Relaxed structures from a DFT study of interstitial As in Ga2O3 (R-3c)

They can include metastable forms and reference structures, such as a clean host or a free molecule. Learned potentials proposed many of the starting structures, and made any amorphous part.

A periodic cell (AsGa32O48, charge +5), relaxed in r2SCAN:
81
Lattice="-4.9855 -8.6352 0 -9.971 0 0 -4.9855 -2.8784 -8.9624" pbc="T T T"
Ga -14.939 -8.697 -8.607
Ga -9.954 -8.635 -8.609
Ga -12.498 -4.35 -8.611
O -8.958 -10.041 -7.823
O -16.654 -8.853 -7.82
O -11.706 -8.818 -7.811
O -14.223 -7.086 -7.811
O -11.463 -5.775 -7.811
O -6.648 -5.725 -7.795
O -9.085 -4.376 -7.8
O -6.699 -2.94 -7.796
O -11.782 -2.782 -7.821
O -13.919 -10.16 -7.747
O -9.199 -7.02 -7.743
O -14.273 -4.501 -7.746
Ga -7.446 -7.347 -7.065
Ga -10.094 -2.877 -7.068
Ga -4.895 -2.821 -7.069
Ga -12.465 -7.226 -6.973
Ga -7.481 -4.346 -6.729
Ga -17.451 -10.104 -6.387
Ga -12.442 -10.02 -6.365
Ga -14.893 -5.847 -6.362
Ga -10.057 -5.817 -6.358
O -15.673 -10.26 -5.599
O -10.716 -10.294 -5.605
O -13.23 -8.517 -5.572
O -8.239 -8.493 -5.597
O -15.993 -7.209 -5.602
O -10.971 -7.248 -5.568
O -13.194 -5.925 -5.572
O -10.685 -4.184 -5.605
O -13.485 -2.935 -5.598
O -8.231 -5.639 -5.427
O -5.991 -4.36 -5.423
O -8.218 -3.058 -5.424
Ga -14.947 -8.655 -4.767
Ga -9.99 -8.668 -4.764
Ga -12.457 -4.364 -4.769
Ga -7.486 -7.289 -4.167
As -7.478 -4.352 -4.242
Ga -10.021 -2.876 -4.168
Ga -4.931 -2.887 -4.168
Ga -12.465 -7.227 -4.121
O -6.463 -8.674 -3.396
O -9.212 -7.318 -3.372
O -4.04 -4.368 -3.375
O -11.732 -3.067 -3.395
O -9.183 -1.365 -3.374
O -4.244 -1.308 -3.393
O -11.484 -8.689 -3.34
O -14.218 -7.348 -3.34
O -11.692 -5.646 -3.34
O -6.8 -5.665 -3.239
O -8.96 -4.283 -3.243
O -6.678 -3.103 -3.242
Ga -2.494 -1.472 -2.737
Ga -10 -5.832 -2.462
Ga -4.936 -5.793 -2.463
Ga -7.5 -1.431 -2.464
Ga -14.948 -8.651 -1.949
Ga -9.992 -8.671 -1.947
Ga -12.451 -4.366 -1.949
Ga -7.478 -4.353 -1.501
O -8.208 -8.74 -1.212
O -3.317 -2.792 -1.211
O -10.91 -1.527 -1.21
O -13.244 -8.811 -1.079
O -10.708 -7.118 -1.077
O -5.751 -7.111 -1.084
O -13.441 -5.764 -1.078
O -10.731 -4.471 -1.083
O -5.955 -1.475 -1.082
O -8.493 -5.812 -1.03
O -5.706 -4.5 -1.031
O -8.236 -2.745 -1.032
Ga -12.464 -7.23 -0.311
Ga -7.47 -7.236 -0.266
Ga -9.978 -2.918 -0.265
Ga -4.987 -2.902 -0.263
Ga -2.492 -1.475 -0.152

A periodic cell (AsGa32O48, charge +3), relaxed in r2SCAN:
81
Lattice="-4.9855 -8.6352 0 -9.971 0 0 -4.9855 -2.8784 -8.9624" pbc="T T T"
Ga -14.936 -8.619 -8.671
Ga -9.936 -8.634 -8.671
Ga -7.464 -4.327 -8.669
Ga -12.434 -4.313 -8.119
O -13.969 -10.102 -7.922
O -11.702 -8.729 -7.92
O -6.66 -2.747 -7.919
O -8.999 -10.063 -7.78
O -16.664 -8.757 -7.828
O -14.169 -7.094 -7.778
O -9.192 -7.067 -7.827
O -11.413 -5.776 -7.765
O -6.477 -5.752 -7.828
O -14.211 -4.475 -7.765
O -9.169 -4.418 -7.778
O -11.694 -2.692 -7.761
Ga -12.423 -7.218 -6.989
Ga -7.455 -7.193 -7.018
Ga -4.987 -2.884 -6.99
Ga -9.937 -2.845 -6.99
Ga -12.437 -10.073 -6.767
Ga -17.445 -10.044 -6.377
Ga -14.943 -5.784 -6.379
Ga -9.916 -5.752 -6.379
O -15.699 -10.221 -5.617
O -10.843 -10.142 -5.55
O -13.177 -8.658 -5.554
O -8.21 -8.489 -5.584
O -15.928 -7.2 -5.584
O -10.939 -7.173 -5.616
O -13.181 -5.903 -5.585
O -8.198 -5.896 -5.586
O -10.696 -4.168 -5.587
O -5.694 -4.188 -5.618
O -13.44 -2.878 -5.583
O -8.312 -2.783 -5.553
Ga -14.994 -8.638 -4.797
Ga -9.921 -8.57 -4.796
Ga -7.417 -4.368 -4.8
Ga -12.437 -4.316 -4.73
Ga -7.453 -7.195 -4.171
Ga -12.431 -7.094 -4.164
Ga -10.035 -2.917 -4.165
Ga -4.879 -2.932 -4.166
Ga -7.452 -1.435 -4.247
O -11.438 -8.555 -3.467
O -6.642 -3.061 -3.471
O -9.267 -1.325 -3.468
O -6.494 -8.638 -3.352
O -14.157 -7.355 -3.353
O -9.183 -7.301 -3.354
O -6.684 -5.639 -3.355
O -8.945 -4.281 -3.355
O -11.662 -5.581 -3.34
O -3.954 -4.357 -3.342
O -11.729 -3.007 -3.341
O -4.247 -1.305 -3.35
Ga -4.945 -5.772 -2.533
Ga -9.939 -5.73 -2.534
Ga -2.494 -1.446 -2.532
Ga -14.992 -8.626 -1.982
Ga -9.915 -8.587 -1.98
Ga -7.432 -4.37 -1.984
Ga -12.439 -4.318 -1.901
As -7.456 -1.439 -1.847
O -8.208 -8.786 -1.145
O -10.738 -7.084 -1.132
O -5.704 -7.052 -1.146
O -13.425 -5.769 -1.098
O -8.455 -5.748 -1.146
O -10.69 -4.443 -1.098
O -5.717 -4.41 -1.134
O -3.237 -2.741 -1.097
O -10.9 -1.457 -1.131
O -13.292 -8.783 -0.92
O -8.153 -2.823 -0.922
O -5.915 -1.347 -0.907
Ga -7.455 -7.196 -0.459
Ga -12.428 -7.144 -0.222
Ga -9.999 -2.889 -0.225
Ga -4.927 -2.914 -0.225

A periodic cell (AsGa76O114, charge +1), relaxed in r2SCAN:
191
Lattice="7.4783 10.0743 4.4812 12.4638 -1.4392 -4.4812 -4.9855 11.5135 -4.4812" pbc="T T T"
O 8.48 11.45 -7.851
O 8.234 8.499 -7.836
O 5.751 10.212 -7.832
Ga 7.486 10.055 -7.002
Ga 7.464 7.201 -6.43
Ga 4.998 11.496 -6.428
Ga 9.969 11.495 -6.424
O 9.168 4.463 -5.669
O 11.427 5.844 -5.725
O 6.494 5.755 -5.608
O 4.239 7.072 -5.593
O 9.199 7.09 -5.604
O 1.729 8.753 -5.604
O 6.721 8.761 -5.595
O 11.71 8.779 -5.6
O 4.004 10.071 -5.605
O 8.992 10.067 -5.585
O 1.734 11.375 -5.605
O 6.727 11.363 -5.595
O 11.711 11.385 -5.598
O 4.216 13.052 -5.593
O 11.515 14.395 -5.594
O 9.253 13.052 -5.532
O 6.441 14.303 -5.474
O 9.32 15.698 -5.476
Ga 7.463 4.303 -4.778
Ga 4.986 8.635 -4.775
Ga 9.983 8.642 -4.765
Ga -0.014 8.652 -4.79
Ga 2.481 12.939 -4.777
Ga 12.481 12.948 -4.778
Ga 7.506 12.878 -4.738
Ga 10.022 17.334 -4.74
Ga 12.475 1.326 -4.242
Ga 5.001 5.757 -4.196
Ga 9.869 5.803 -4.24
Ga 7.48 10.048 -4.175
Ga -2.504 10.09 -4.197
Ga 2.495 10.081 -4.195
Ga 12.46 10.093 -4.196
Ga 12.483 18.726 -4.18
Ga 4.964 14.358 -4.12
Ga 10.009 14.391 -4.121
O 8.462 0.003 -3.361
O 10.741 1.329 -3.357
O 13.413 2.672 -3.357
O 8.17 2.987 -3.35
O 5.952 4.312 -3.362
O 10.565 4.314 -3.36
As 12.464 4.315 -3.355
O 3.268 5.616 -3.407
O 8.17 5.638 -3.369
O 13.412 5.961 -3.36
O 0.752 7.303 -3.354
O 5.733 7.329 -3.356
O 10.736 7.302 -3.357
O 3.484 8.644 -3.381
O -1.514 8.659 -3.405
O 5.744 9.938 -3.358
O 10.728 9.939 -3.361
O 0.754 9.956 -3.38
O -1.727 11.634 -3.361
O 3.248 11.638 -3.369
O 13.217 11.654 -3.368
O 0.991 12.947 -3.369
O -1.688 14.216 -3.351
O 8.232 14.284 -3.368
O 13.223 14.266 -3.369
O 5.762 15.951 -3.369
O 15.698 15.969 -3.38
O 8.438 17.257 -3.369
O 13.446 17.278 -3.358
O 8.46 8.621 -3.349
O 13.457 8.698 -3.35
O 8.234 11.627 -3.342
O 5.966 12.925 -3.317
O 10.965 12.945 -3.343
O 3.234 14.253 -3.342
O 10.749 15.976 -3.319
O 10.74 18.588 -3.343
Ga -2.515 7.23 -2.597
Ga 2.53 7.198 -2.601
Ga 9.868 2.829 -2.476
Ga 15.052 2.816 -2.48
Ga 5 2.865 -2.543
Ga 7.454 7.196 -2.522
Ga 12.469 7.305 -2.476
Ga 0.001 11.532 -2.541
Ga 4.974 11.498 -2.528
Ga 9.977 11.504 -2.53
Ga 14.937 11.504 -2.54
Ga 2.481 15.83 -2.529
Ga 7.477 15.83 -2.482
Ga 12.479 15.831 -2.529
Ga 9.976 20.158 -2.53
Ga 2.542 4.259 -1.985
Ga 0.026 8.708 -1.985
Ga 17.37 12.939 -1.983
Ga 12.465 12.955 -1.95
Ga 4.982 -0.001 -1.946
Ga 7.46 4.324 -1.944
Ga 4.995 8.644 -1.948
Ga 9.95 8.634 -1.944
Ga 14.968 8.643 -1.944
Ga 2.491 12.948 -1.95
Ga 7.466 12.934 -1.93
Ga 0.01 17.289 -1.947
Ga 4.976 17.29 -1.931
Ga 9.99 17.268 -1.932
O 1.52 2.831 -1.188
O -0.805 4.095 -1.246
O 1.84 5.892 -1.246
O 1.773 8.537 -1.189
O 4.236 1.566 -1.132
O 6.496 2.871 -1.118
O 4.241 4.176 -1.121
O 9.168 4.169 -1.052
Ga 12.464 4.316 -1.09
Ga 0 5.756 -1.145
O 6.715 5.886 -1.105
O 16.708 5.902 -1.117
O 4.032 7.196 -1.126
O 8.97 7.201 -1.113
O 13.981 7.245 -1.051
O 6.719 8.506 -1.114
O 11.689 8.531 -1.111
O 16.695 8.511 -1.107
O 4.227 10.206 -1.126
O 9.211 10.206 -1.123
O 14.195 10.206 -1.117
O 1.509 11.519 -1.132
O 6.496 11.5 -1.112
O 11.477 11.519 -1.124
O 16.451 11.509 -1.119
O 4.219 12.818 -1.133
O 9.208 12.834 -1.122
O 14.194 12.818 -1.132
O 1.744 14.524 -1.125
O 6.719 14.518 -1.121
O 11.716 14.517 -1.134
O 4.016 15.833 -1.121
O 8.992 15.832 -1.12
O 1.739 17.144 -1.123
O 6.719 17.144 -1.121
O 4.216 18.847 -1.111
O 6.495 20.159 -1.133
O 11.66 5.979 -0.993
Ga 2.514 1.433 -0.297
Ga 4.987 5.74 -0.286
Ga 9.893 5.768 -0.257
Ga 2.485 10.093 -0.296
Ga 7.476 10.071 -0.295
Ga 12.459 10.092 -0.294
Ga 17.433 10.08 -0.286
Ga 4.974 14.375 -0.309
Ga 9.99 14.395 -0.31
Ga 2.488 18.715 -0.293
Ga 2.583 7.261 0.238
Ga 7.475 15.832 0.242
Ga 5.005 2.868 0.284
Ga 7.457 7.204 0.305
Ga 4.976 11.502 0.284
Ga 9.973 11.508 0.286
Ga 14.939 11.5 0.286
Ga 2.485 15.835 0.287
Ga 12.444 7.232 0.362
O 5.736 4.448 1.119
O 3.449 5.759 1.121
O 8.446 5.763 1.139
O 5.73 7.07 1.13
O 3.291 8.814 1.111
O 8.224 8.766 1.122
O 13.219 8.782 1.14
O 5.972 10.082 1.123
O 10.946 10.077 1.113
O 3.25 11.397 1.12
O 8.235 11.371 1.099
O 13.21 11.375 1.114
O 5.72 13.072 1.075
O 10.736 13.078 1.101
O 3.462 14.386 1.102
O 8.439 14.407 1.128
O 5.76 15.713 1.129
O 10.701 7.08 1.164
Ga 7.46 12.921 1.88
Ga 5 8.655 1.953
Ga 9.957 8.653 1.952
Ga 7.479 10.065 2.53
O 6.499 8.639 3.365
O 9.215 9.946 3.354
O 6.707 11.619 3.356

A periodic cell (AsGa76O114, charge +3), relaxed in r2SCAN:
191
Lattice="7.4783 10.0743 4.4812 12.4638 -1.4392 -4.4812 -4.9855 11.5135 -4.4812" pbc="T T T"
O 8.234 8.511 -7.835
O 5.741 10.213 -7.834
O 8.46 11.505 -7.834
Ga 7.482 10.072 -7.003
Ga 7.463 7.213 -6.424
Ga 4.975 11.493 -6.427
Ga 9.98 11.518 -6.421
O 11.448 5.861 -5.715
O 9.233 4.459 -5.599
O 6.515 5.754 -5.605
O 4.253 7.065 -5.596
O 9.202 7.096 -5.606
O 1.703 8.713 -5.599
O 6.721 8.769 -5.593
O 11.694 8.803 -5.603
O 3.987 10.055 -5.604
O 8.986 10.092 -5.587
O 1.724 11.362 -5.596
O 6.708 11.362 -5.6
O 11.717 11.398 -5.6
O 4.23 13.06 -5.585
O 9.244 13.078 -5.56
O 11.505 14.403 -5.585
O 6.485 14.331 -5.542
O 9.276 15.72 -5.544
Ga 7.482 15.828 -5.142
Ga 7.487 4.311 -4.772
Ga 4.99 8.631 -4.77
Ga -0.037 8.688 -4.799
Ga 9.967 8.661 -4.768
Ga 2.477 12.935 -4.779
Ga 7.5 12.87 -4.777
Ga 12.489 12.947 -4.778
Ga 10.032 17.329 -4.778
Ga 12.451 1.362 -4.224
Ga 5.024 5.754 -4.198
Ga 9.913 5.807 -4.227
Ga -2.509 10.108 -4.197
Ga 2.498 10.07 -4.193
Ga 7.476 10.054 -4.174
Ga 12.466 10.072 -4.186
Ga 12.482 18.718 -4.177
Ga 4.952 14.335 -4.146
Ga 10.04 14.392 -4.147
As 12.465 4.318 -3.918
O 8.219 14.357 -3.46
O 5.833 15.928 -3.46
O 8.385 17.206 -3.46
O 8.459 0 -3.351
O 10.732 1.34 -3.366
O 8.252 3.005 -3.358
O 5.982 4.308 -3.363
O 3.276 5.596 -3.416
O 8.228 5.63 -3.355
O 5.746 7.324 -3.353
O 10.753 7.305 -3.367
O 3.474 8.633 -3.369
O 8.468 8.63 -3.353
O 13.434 8.621 -3.357
O -1.5 8.671 -3.418
O 0.757 9.925 -3.368
O 5.74 9.937 -3.357
O 10.73 9.944 -3.352
O 3.24 11.635 -3.37
O 13.222 11.641 -3.365
O -1.735 11.66 -3.362
O 0.979 12.952 -3.366
O -1.744 14.279 -3.356
O 13.232 14.259 -3.369
O 15.714 15.964 -3.371
O 13.452 17.275 -3.358
O 0.74 7.193 -3.271
O 8.239 11.655 -3.349
O 5.978 12.928 -3.334
O 10.966 12.95 -3.341
O 3.241 14.251 -3.341
O 10.743 15.983 -3.334
O 10.714 18.576 -3.349
O 13.183 2.874 -3.187
O 10.855 4.417 -3.188
O 13.356 5.662 -3.186
Ga 2.572 7.176 -2.569
Ga -2.516 7.271 -2.574
Ga 5.015 2.871 -2.538
Ga 9.951 2.854 -2.467
Ga 14.988 2.874 -2.467
Ga 7.474 7.193 -2.525
Ga 12.455 7.225 -2.464
Ga -0.007 11.538 -2.539
Ga 4.968 11.495 -2.535
Ga 9.985 11.516 -2.531
Ga 14.939 11.495 -2.535
Ga 2.492 15.819 -2.528
Ga 7.477 15.83 -2.457
Ga 12.489 15.826 -2.535
Ga 9.963 20.157 -2.53
Ga 2.577 4.251 -1.95
Ga 0.018 8.736 -1.953
Ga 2.48 12.936 -1.952
Ga 17.353 12.917 -1.951
Ga 4.977 0.019 -1.948
Ga 7.479 4.308 -1.942
Ga 5.007 8.642 -1.94
Ga 14.949 8.64 -1.942
Ga 9.96 8.654 -1.946
Ga 7.456 12.906 -1.945
Ga 12.485 12.949 -1.949
Ga 0.027 17.27 -1.946
Ga 4.958 17.315 -1.947
Ga 10.023 17.273 -1.943
Ga 0 5.753 -1.817
O -0.829 4.102 -1.231
O 1.847 5.863 -1.231
O 4.222 1.585 -1.127
O 1.494 2.888 -1.117
O 6.507 2.865 -1.119
O 4.274 4.18 -1.12
O 9.198 4.165 -1.08
O 6.741 5.88 -1.106
O 11.667 5.925 -1.062
O 16.72 5.885 -1.12
O 4.038 7.192 -1.122
O 8.98 7.217 -1.12
O 13.967 7.223 -1.079
O 1.739 8.484 -1.116
O 6.727 8.503 -1.113
O 11.69 8.516 -1.102
O 16.682 8.493 -1.107
O 4.218 10.192 -1.122
O 9.209 10.228 -1.124
O 14.186 10.203 -1.117
O 1.503 11.499 -1.13
O 6.485 11.493 -1.116
O 11.473 11.533 -1.115
O 16.443 11.48 -1.12
O 4.209 12.796 -1.138
O 14.219 12.82 -1.127
O 9.188 12.876 -1.117
O 1.762 14.521 -1.115
O 6.707 14.509 -1.146
O 11.741 14.517 -1.138
O 4.067 15.829 -1.117
O 9.009 15.821 -1.145
O 1.765 17.135 -1.122
O 6.72 17.161 -1.146
O 4.218 18.86 -1.116
O 6.483 20.179 -1.138
Ga 2.492 1.45 -0.288
Ga 5.013 5.745 -0.285
Ga 9.895 5.779 -0.299
Ga 2.483 10.071 -0.289
Ga 7.473 10.07 -0.293
Ga 12.459 10.097 -0.295
Ga 17.431 10.056 -0.287
Ga 4.959 14.333 -0.316
Ga 10.034 14.395 -0.313
Ga 2.493 18.72 -0.29
Ga 7.479 15.831 0.103
Ga 4.982 2.878 0.298
Ga 2.568 7.225 0.259
Ga 7.465 7.205 0.305
Ga 12.434 7.252 0.337
Ga 4.962 11.481 0.284
Ga 9.966 11.509 0.288
Ga 14.96 11.513 0.299
Ga 2.495 15.84 0.29
O 5.743 4.444 1.131
O 3.446 5.745 1.114
O 8.471 5.746 1.13
O 5.737 7.06 1.128
O 10.702 7.069 1.147
O 3.257 8.772 1.128
O 8.228 8.769 1.121
O 13.216 8.777 1.141
O 5.965 10.072 1.126
O 10.949 10.085 1.112
O 3.233 11.377 1.119
O 8.234 11.382 1.11
O 13.222 11.384 1.117
O 5.704 13.073 1.064
O 10.713 13.089 1.115
O 3.49 14.402 1.115
O 8.354 14.471 1.21
O 5.865 15.751 1.209
Ga 9.96 8.659 1.946
Ga 7.425 12.89 1.91
Ga 4.99 8.641 1.955
Ga 7.476 10.053 2.536
O 6.496 8.634 3.367
O 9.21 9.961 3.359
O 6.705 11.615 3.358

A periodic cell (AsGa76O114, charge +5), relaxed in r2SCAN:
191
Lattice="7.4783 10.0743 4.4812 12.4638 -1.4392 -4.4812 -4.9855 11.5135 -4.4812" pbc="T T T"
O 8.225 8.504 -7.832
O 5.744 10.204 -7.836
O 8.476 11.535 -7.796
Ga 7.486 10.069 -7.011
Ga 10.006 11.479 -6.452
Ga 7.473 7.201 -6.417
Ga 4.983 11.489 -6.438
O 9.198 4.454 -5.62
O 6.501 5.748 -5.596
O 11.475 5.775 -5.633
O 4.25 7.041 -5.622
O 9.214 7.074 -5.595
O 1.7 8.762 -5.609
O 6.728 8.765 -5.593
O 11.705 8.783 -5.586
O 3.998 10.049 -5.613
O 8.993 10.104 -5.581
O 1.744 11.375 -5.599
O 6.714 11.362 -5.606
O 11.706 11.409 -5.588
O 4.28 13.091 -5.589
O 9.247 13.183 -5.556
O 11.415 14.388 -5.562
O 6.689 14.456 -5.593
O 9.198 15.73 -5.518
Ga 7.484 4.316 -4.768
Ga 5 8.631 -4.764
Ga 9.967 8.646 -4.778
Ga 7.463 12.85 -4.779
Ga 2.489 12.936 -4.783
Ga 12.542 12.915 -4.771
Ga 10.044 17.363 -4.801
Ga -0.013 8.683 -4.729
Ga 7.487 15.843 -4.484
As 10.044 14.377 -4.304
Ga 12.453 1.386 -4.222
Ga 5.006 5.751 -4.164
Ga 9.94 5.772 -4.221
Ga 7.479 10.045 -4.174
Ga -2.507 10.082 -4.179
Ga 2.509 10.083 -4.173
Ga 12.454 10.074 -4.189
Ga 4.921 14.343 -4.154
Ga 12.492 18.711 -4.171
O 13.265 2.985 -3.464
O 10.866 4.241 -3.49
O 8.465 -0.007 -3.351
O 8.195 2.993 -3.355
O 5.967 4.309 -3.356
O 3.269 5.613 -3.359
O 13.212 5.66 -3.421
O 5.743 7.327 -3.358
O 3.486 8.632 -3.378
O 8.473 8.629 -3.359
O 13.451 8.652 -3.359
O 0.771 9.948 -3.354
O 5.75 9.95 -3.358
O -1.725 11.642 -3.362
O 3.273 11.654 -3.376
O 8.23 11.679 -3.36
O 0.994 12.946 -3.358
O 6.035 12.985 -3.361
O 10.834 13.046 -3.438
O -1.705 14.229 -3.353
O 13.201 14.238 -3.371
O 3.232 14.262 -3.353
O 8.403 14.407 -3.444
O 10.707 15.824 -3.448
O 15.701 15.968 -3.37
O 8.335 17.195 -3.363
O 13.425 17.254 -3.354
O 10.749 1.319 -3.334
O 8.238 5.614 -3.34
O 0.774 7.344 -3.315
O 10.736 7.294 -3.339
O -1.513 8.66 -3.343
O 10.724 9.956 -3.35
O 13.173 11.662 -3.343
O 5.921 15.838 -3.35
O 10.695 18.5 -3.338
Ga 14.989 2.842 -2.724
Ga 9.892 2.841 -2.576
Ga 12.48 7.237 -2.573
Ga 4.999 2.865 -2.542
Ga -2.518 7.222 -2.546
Ga 2.537 7.2 -2.543
Ga 7.475 7.193 -2.539
Ga 0.015 11.516 -2.539
Ga 4.987 11.499 -2.528
Ga 9.953 11.504 -2.505
Ga 14.948 11.501 -2.538
Ga 2.487 15.825 -2.521
Ga 12.5 15.806 -2.506
Ga 9.976 20.156 -2.514
Ga 12.384 4.292 -2.426
Ga 7.469 15.874 -2.059
Ga 9.963 8.644 -1.956
Ga 14.951 8.643 -1.952
Ga 0.033 17.303 -1.975
Ga 4.989 0.002 -1.943
Ga 2.523 4.28 -1.943
Ga 7.478 4.311 -1.944
Ga 4.997 8.64 -1.934
Ga 0.012 8.671 -1.927
Ga 2.502 12.938 -1.948
Ga 7.449 12.864 -1.866
Ga 17.405 12.934 -1.937
Ga 12.522 12.958 -1.888
Ga 4.944 17.319 -1.899
Ga 10.008 17.314 -1.852
O -0.768 4.153 -1.166
O 11.464 11.541 -1.157
O 4.239 1.568 -1.127
O 1.519 2.856 -1.117
O 6.513 2.87 -1.116
O 4.239 4.177 -1.099
O 9.264 4.152 -1.099
O 11.705 5.7 -1.129
O 1.769 5.877 -1.149
O 6.745 5.87 -1.098
O 16.716 5.87 -1.115
O 4.014 7.191 -1.116
O 8.984 7.213 -1.129
O 13.93 7.177 -1.102
O 1.75 8.511 -1.116
O 6.726 8.487 -1.117
O 11.704 8.464 -1.116
O 16.665 8.475 -1.088
O 4.224 10.199 -1.118
O 9.21 10.212 -1.119
O 14.18 10.199 -1.128
O 1.506 11.525 -1.113
O 6.479 11.464 -1.11
O 16.461 11.493 -1.107
O 4.248 12.819 -1.143
O 9.205 12.85 -1.144
O 14.229 12.814 -1.115
O 1.764 14.522 -1.12
O 11.709 14.51 -1.142
O 4.041 15.821 -1.14
O 1.741 17.13 -1.118
O 4.21 18.864 -1.117
O 6.489 20.148 -1.139
O 6.767 14.456 -1.038
O 9.051 15.878 -1.04
O 6.649 17.172 -0.997
Ga 0 5.744 -0.566
Ga 2.505 1.418 -0.317
Ga 5.002 5.75 -0.314
Ga 9.893 5.792 -0.326
Ga 7.478 10.041 -0.275
Ga 2.494 10.086 -0.299
Ga 12.448 10.094 -0.309
Ga 17.436 10.053 -0.298
Ga 4.969 14.372 -0.271
Ga 10.002 14.373 -0.267
Ga 2.481 18.714 -0.282
Ga 5.02 2.86 0.277
Ga 2.514 7.226 0.264
Ga 7.467 7.193 0.302
Ga 12.453 7.289 0.329
Ga 4.976 11.498 0.304
Ga 9.962 11.498 0.312
Ga 14.945 11.49 0.291
Ga 2.499 15.836 0.306
Ga 7.478 15.834 0.559
O 8.5 5.726 1.118
O 3.456 5.777 1.146
O 10.726 7.011 1.105
O 5.735 7.062 1.12
O 8.236 8.746 1.125
O 3.24 8.763 1.147
O 13.242 8.78 1.13
O 5.967 10.07 1.133
O 10.957 10.054 1.095
O 3.241 11.383 1.122
O 8.23 11.369 1.115
O 13.208 11.373 1.105
O 5.729 13.07 1.117
O 10.733 13.067 1.112
O 3.461 14.382 1.114
O 5.714 4.442 1.158
O 8.476 14.368 1.154
O 5.716 15.695 1.156
Ga 4.988 8.649 1.946
Ga 9.967 8.639 1.949
Ga 7.464 12.912 1.935
Ga 7.475 10.056 2.544
O 6.486 8.627 3.369
O 9.21 9.942 3.364
O 6.715 11.625 3.371
